Relaxed structures: NbV2Ge6

In NbV2Ge6, every Ge atom was replaced by Si, Sn or Pb. Each began in the structure of NbV2Ge6, and the atoms and the lattice relaxed within its symmetry.

NbV2Si6 (C222), relaxed in r2SCAN (VASP):
{"group": "C222", "cell": {"a": 4.658, "b": 7.992, "c": 6.407}, "sites": [["Nb", "2b", 0, 0.5, 0], ["Si", "4g", 0, 0.1617, 0], ["Si", "8l", 0.2376, 0.0835, 0.6605], ["V", "4k", 0.25, 0.25, 0.3322]]}

NbV2Sn6 (C222), spin-polarized, relaxed in PBEsol (GPAW):
{"group": "C222", "cell": {"a": 5.262, "b": 9.092, "c": 7.323}, "sites": [["Nb", "2b", 0, 0.5, 0], ["Sn", "4g", 0, 0.1689, 0], ["Sn", "8l", 0.2478, 0.4138, 0.6635], ["V", "4k", 0.25, 0.25, 0.332]]}

NbV2Pb6 (C222), spin-polarized, relaxed in PBEsol (GPAW):
{"group": "C222", "cell": {"a": 5.529, "b": 9.568, "c": 7.586}, "sites": [["Nb", "2b", 0, 0.5, 0], ["Pb", "4g", 0, 0.1719, 0], ["Pb", "8l", 0.2418, 0.4126, 0.6651], ["V", "4k", 0.25, 0.25, 0.3353]]}

NbV2Si6 (C222), held on the lattice of NbV2Ge6, relaxed in r2SCAN (VASP):
{"group": "C222", "cell": {"a": 4.871, "b": 8.379, "c": 6.633}, "sites": [["Nb", "2b", 0, 0.5, 0], ["Si", "4g", 0, 0.1613, 0], ["Si", "8l", 0.2361, 0.0828, 0.6609], ["V", "4k", 0.25, 0.25, 0.3326]]}

NbV2Si6 (C222), held on the lattice of NbV2Ge6, relaxed in PBEsol (GPAW):
{"group": "C222", "cell": {"a": 4.843, "b": 8.338, "c": 6.622}, "sites": [["Nb", "2b", 0, 0.5, 0], ["Si", "4g", 0, 0.1622, 0], ["Si", "8l", 0.2387, 0.0831, 0.6613], ["V", "4k", 0.25, 0.25, 0.3325]]}
